Crystal record: TaW3Mo2N6 (R3)

This crystal was modelled from NbW3Mo2N6 (R3; itself made from MoN by substitution) by replacing Nb by Ta.

Method
r2SCAN: meta-GGA DFT (VASP), gave the structure
PBE: plane-wave DFT (VASP), relaxed for itself
MACE-MPA-0: machine-learned potential, relaxed for itself

Computing times, on virtual CPUs of a shared server
Method | k-points | One run
r2SCAN (VASP) | 7×7×7 | not given
r2SCAN (GPAW) | 7×7×7 | 17 min on 8 CPUs
PBE (VASP) | 7×7×7 | not given
rSCAN (VASP) | 7×7×7 | not given
MACE-MPA-0 | n/a | under 1 s on 1 CPU
One run is the wall time to compute the 12-atom cell from scratch, at fixed geometry with those k-points, plus any analysis of its bands, orbitals and charges, which differs between methods.

The density of states is a broadened average over interpolated bands, and can be 20% or more from the value at the Fermi level itself.

Properties
Formation energy (eV/atom): r2SCAN gives −0.492, PBE gives −0.403, MACE-MPA-0 gives −0.400
Volume per atom (Å³): r2SCAN gives 10.19, PBE gives 10.30, MACE-MPA-0 gives 10.12
Bulk modulus (GPa): MACE-MPA-0 gives 438
Density of states within 0.4 eV of E_F (states/eV per atom): r2SCAN gives 0.42, PBE gives 0.44

It has no band gap in r2SCAN, and the states at the Fermi level are mainly W d and Mo d.

Stability
At 0 K, MACE-MPA-0 finds no imaginary vibration in a supercell of 48 atoms.

Structure
The crystal is trigonal (R3). Its primitive cell in extended XYZ format, in Å:
12
Lattice="0 2.4734 -4.2841 0 -4.9468 0 -5.7684 0 2.856" pbc="T T T"
N -4.335 -3.294 0.016
N -1.434 0.814 -1.412
N -4.335 -0.813 -1.439
N -1.434 -1.658 -2.873
N -4.335 -0.84 1.424
N -1.434 -1.629 0.001
Ta -2.878 0 -2.856
Mo -2.884 -2.473 -1.428
Mo -0.012 0 -2.856
W -5.766 -2.473 -1.428
W -5.758 -2.473 1.428
W -2.89 0 0